Relaxed structures: Mg3Hg2ZnS6

In Mg3Hg2ZnS6, one Hg atom in 6 (site 1 of 2) was replaced by Li, Cu or Au. All runs used one cell of 36 atoms, in which the atoms and the lattice relaxed.

Li substituting for Hg (site 1 of 2) in Mg3Hg2ZnS6 (P3m1), 1 in 6, relaxed in PBE:
{"group": "P31m", "cell": {"a": 6.995, "c": 19.882}, "sites": [["Hg", "2b", "1/3", "2/3", 0.3293], ["Hg", "3c", 0, 0.3325, 0.8401], ["Li", "1a", 0, 0, 0.3416], ["Mg", "1a", 0, 0, 0.659], ["Mg", "2b", "1/3", "2/3", 0.661], ["Mg", "3c", 0, 0.3295, 0.4978], ["Mg", "3c", 0, 0.3319, 0.1639], ["S", "1a", 0, 0, 0.1214], ["S", "1a", 0, 0, 0.4614], ["S", "1a", 0, 0, 0.7865], ["S", "2b", "1/3", "2/3", 0.1229], ["S", "2b", "1/3", "2/3", 0.4607], ["S", "2b", "1/3", "2/3", 0.7875], ["S", "3c", 0, 0.3118, 0.2868], ["S", "3c", 0, 0.3337, 0.9684], ["S", "3c", 0, 0.3348, 0.6238], ["Zn", "1a", 0, 0, 0.0044], ["Zn", "2b", "1/3", "2/3", 0.0053]]}
